MgRu2CoC (P4/mmm)

MgRu2CoC was modelled from MgRh2CoC (P4/mmm) by replacing Rh by Ru.

Our DFT code relaxed the cell in r2SCAN, with our DFT code's soft PAW datasets, plane waves to 500 eV, Gaussian smearing of 0.1 eV. That geometry also served for LDA+SOC (VASP). A copy was also relaxed with the hybrid HSE06 (our DFT code) and PBEsol (our DFT code).

Computing times, on virtual CPUs of a shared AMD EPYC server
Method | k-points | One run
r2SCAN (our DFT code) | 9×9×10 | 33 s on 1 CPU
PBEsol (our DFT code) | 9×9×10 | 21 s on 1 CPU
LDA+SOC (VASP) | 9×9×10 | not given
MS-B86bl (VASP) | 9×9×10 | not given
MS2 (VASP) | 9×9×10 | not given
HSE06 (our DFT code) | 7×7×8 | 49 s on 2 CPUs
RPA@PBEsol (VASP) | n/a | not given
PBEsol+DMFT (w2dynamics) | 14×14×14 | not given
One run is the wall time to compute the 5-atom cell from scratch, at fixed geometry with those k-points, plus any analysis of its bands, orbitals and charges, which differs between methods. The RPA's time for a cell covers about twenty starts of its program, on the primitive cell and several k-meshes, which count as one run. DMFT's k-points and times are for primitive cells, which can have fewer atoms, and one run covers its bands and all the iterations of its loop.

The properties listed below are for a state with no moment on Co. The formation energy's elemental references include diamond-cubic C. HSE06 tends to make a metal's bands too wide and its moments too large, so a GGA is often nearer to measurement. The density of states is a broadened average over interpolated bands, and can be 20% or more from the value at the Fermi level itself.

{"space_group": "P4/mmm (No. 123)", "abc_angstrom": [4.036, 4.036, 3.739], "angles": [90, 90, 90], "sites": [["C", "1d", 0.5, 0.5, 0.5], ["Mg", "1a", 0, 0, 0], ["Co", "1c", 0.5, 0.5, 0], ["Ru", "2e", 0, 0.5, 0.5]]}

Property | r2SCAN | HSE06 | PBEsol | LDA+SOC
Formation energy (eV/atom) | 0.051 | 0.077 | 0.019 | n/a
Volume per atom (Å³) | 12.18 | 11.96 | 12.04 | n/a
Bulk modulus (GPa) | 231 | 244 | 236 | n/a
Density of states at E_F (states/eV per atom) | 0.78 | 0.40 | 0.98 | 1.04
Shear modulus (GPa) | 133 | 148 | 134 | n/a
Debye temperature from elasticity (K) | 582 | 611 | 584 | n/a

It has no band gap in r2SCAN, and the states at the Fermi level are mainly Ru d and Co d. It has none in HSE06 either. The machine-learned potential SevenNet-l3i5 disagrees on the shear modulus, giving 62 GPa. Dynamical mean-field theory (PBEsol+DMFT in w2dynamics; U = 7.3 eV and J = 0.88 eV on Co d; U = 4.7 eV and J = 0.62 eV on Ru d) describes the paramagnet at 600 K. Such results depend on U and J. The paramagnet is a Fermi liquid. It has a mass enhancement of 1.6 and no large unscreened d moment.

At 0 K, PBEsol finds no imaginary vibration at the zone centre, though the machine-learned potential SevenNet-l3i5 finds it unstable, with imaginary vibration at the zone centre (down to 102i cm⁻¹). In r2SCAN it is unstable against its elements. The RPA's numerical error is about 5 meV per atom in a crystal with a clear gap and 15 in one without (40 in a magnetic metal), or at times three times that, so it doesn't resolve smaller differences. Its formation energies count from magnetic elements whose own energies can be 0.1 to 0.2 eV per atom off. In RPA@PBEsol (VASP), at the r2SCAN geometry and so with some strain energy, this crystal's formation energy from the elements is 0.067 eV/atom.